Crystal record: MoPdNi2 (I-4m2)

MoPdNi2 was built from WPtNi2 (I-4m2) by replacing Pt by Pd, then replacing W by Mo.

Our DFT code relaxed the cell in r2SCAN, with our DFT code's soft PAW datasets, plane waves to 500 eV, Gaussian smearing of 0.1 eV. A copy was also relaxed with the hybrid HSE06 (our DFT code), PBEsol (our DFT code) and the machine-learned potential SevenNet-l3i5.

Computing times, on virtual CPUs of a shared AMD EPYC server
Method | k-points | One run
r2SCAN (our DFT code) | 15×15×15 | 1.8 min on 1 CPU
r2SCAN (VASP) | 15×15×15 | not given
PBEsol (our DFT code) | 15×15×15 | 77 s on 1 CPU
r2SCAN+rVV10 (our DFT code) | 15×15×15 | 66 s on 1 CPU
mBEEF (VASP) | 15×15×15 | not given
HISS (our DFT code) | 12×12×12 | 91 s on 8 CPUs
HSE06 (our DFT code) | 12×12×12 | 74 s on 8 CPUs
RPA@PBEsol (VASP) | n/a | not given
SevenNet-l3i5 | n/a | under 1 s on 1 CPU
PBEsol+DMFT (w2dynamics) | 18×18×18 | not given
One run is the wall time to compute the 4-atom cell from scratch, at fixed geometry with those k-points, plus any analysis of its bands, orbitals and charges, which differs between methods. The RPA's time for a cell covers about twenty starts of its program, on the primitive cell and several k-meshes, which count as one run. DMFT's k-points and times are for primitive cells, which can have fewer atoms, and one run covers its bands and all the iterations of its loop.

The properties listed below are for a state with no moment on Ni. The Fermi velocity is from interpolated bands, which at times puts it 10 to 20% too low. HSE06 tends to make a metal's bands too wide and its moments too large, so a GGA is often nearer to measurement. The density of states is a broadened average over interpolated bands, and can be 20% or more from the value at the Fermi level itself.

Property | Method and value
Formation energy (eV/atom) | r2SCAN gives 0.010, HSE06 gives 0.083, PBEsol gives −0.062, SevenNet-l3i5 gives −0.112
Volume per atom (Å³) | r2SCAN gives 12.68, HSE06 gives 12.54, PBEsol gives 12.51, SevenNet-l3i5 gives 13.04
Bulk modulus (GPa) | PBEsol gives 253, SevenNet-l3i5 gives 224
Density of states at E_F (states/eV per atom) | r2SCAN gives 0.70, HSE06 gives 0.52, PBEsol gives 0.73
Shear modulus (GPa) | PBEsol gives 101, SevenNet-l3i5 gives 53
Debye temperature from elasticity (K) | PBEsol gives 442, SevenNet-l3i5 gives 326
Highest phonon at Γ (cm⁻¹) | r2SCAN gives 263, HSE06 gives 270, PBEsol gives 266, SevenNet-l3i5 gives 240
Mean Fermi velocity (10⁵ m/s) | r2SCAN gives 3.4, HSE06 gives 4.7, PBEsol gives 3.2

It has no band gap in r2SCAN, and the states at the Fermi level are mainly Mo d and Ni d. It has none in HISS or HSE06 either. Dynamical mean-field theory (PBEsol+DMFT in w2dynamics; U = 3.2 eV and J = 0.53 eV on Mo d; U = 8.5 eV and J = 0.93 eV on Ni d; U = 5.1 eV and J = 0.7 eV on Pd d) describes the paramagnet at 600 K. Such results depend on U and J. The paramagnet is a Fermi liquid. It has a mass enhancement of 1.3 and no large unscreened d moment.

At 0 K, r2SCAN finds no imaginary vibration at the zone centre. The RPA's numerical error is about 5 meV per atom in a crystal with a clear gap and 15 in one without (40 in a magnetic metal), or at times three times that, so it doesn't resolve smaller differences. Its formation energies count from magnetic elements whose own energies can be 0.1 to 0.2 eV per atom off. In RPA@PBEsol (VASP), at the r2SCAN geometry and so with some strain energy, this crystal's formation energy from the elements is −0.030 eV/atom.

The crystal is tetragonal (I-4m2). Its primitive cell in fractional coordinates:
a, b, c = 4.643, 4.643, 4.643 Å; α, β, γ = 134.15°, 134.15°, 66.86°
Ni 0.5 0.5 0
Ni 0.25 0.75 0.5
Mo 0 0 0
Pd 0.75 0.25 0.5